Relaxed structures: Mo2TiSe3Te3

In Mo2TiSe3Te3, a fraction x of the Mo atoms was replaced by Zr. Every composition used one cell of 9 atoms with 2 of these sites, and the atoms and the lattice relaxed.

Mo2TiSe3Te3 (Cm), relaxed in rev-vdW-DF2 (VASP):
{"group": "Cm", "cell": {"a": 14.301, "b": 3.471, "c": 9.017, "beta": 110.26}, "sites": [["Mo", "2a", 0.0398, 0, 0.052], ["Mo", "2a", 0.1524, 0.5, 0.3062], ["Se", "2a", 0.0217, 0, 0.3147], ["Se", "2a", 0.1631, 0.5, 0.0305], ["Se", "2a", 0.2998, 0, 0.3511], ["Te", "2a", 0.1693, 0.5, 0.6376], ["Te", "2a", 0.3761, 0, 0.9678], ["Te", "2a", 0.4697, 0.5, 0.7154], ["Ti", "2a", 0.308, 0, 0.6248]]}

ZrMoTiSe3Te3 (Cm), unstable to distortion according to a learned potential, relaxed in rev-vdW-DF2 (VASP):
{"group": "Cm", "cell": {"a": 14.598, "b": 3.587, "c": 8.949, "beta": 109.52}, "sites": [["Mo", "2a", 0.1675, 0.5, 0.3344], ["Se", "2a", 0.0356, 0, 0.3233], ["Se", "2a", 0.1508, 0.5, 0.032], ["Se", "2a", 0.2989, 0, 0.3493], ["Te", "2a", 0.1826, 0.5, 0.6485], ["Te", "2a", 0.3541, 0, 0.9771], ["Te", "2a", 0.4706, 0.5, 0.6739], ["Ti", "2a", 0.3213, 0, 0.6376], ["Zr", "2a", 0.0186, 0, 0.0239]]}

Zr2TiSe3Te3 (Cm), relaxed in rev-vdW-DF2 (VASP):
{"group": "Cm", "cell": {"a": 14.462, "b": 3.766, "c": 9.138, "beta": 106.78}, "sites": [["Se", "2a", 0.1933, 0.5, 0.6336], ["Se", "2a", 0.3598, 0, 0.9743], ["Se", "2a", 0.4689, 0.5, 0.691], ["Te", "2a", 0.0236, 0, 0.3218], ["Te", "2a", 0.151, 0.5, 0.0253], ["Te", "2a", 0.3103, 0, 0.3469], ["Ti", "2a", 0.1676, 0.5, 0.3428], ["Zr", "2a", 0.3309, 0, 0.6709], ["Zr", "2a", 0.4945, 0.5, 0.9933]]}
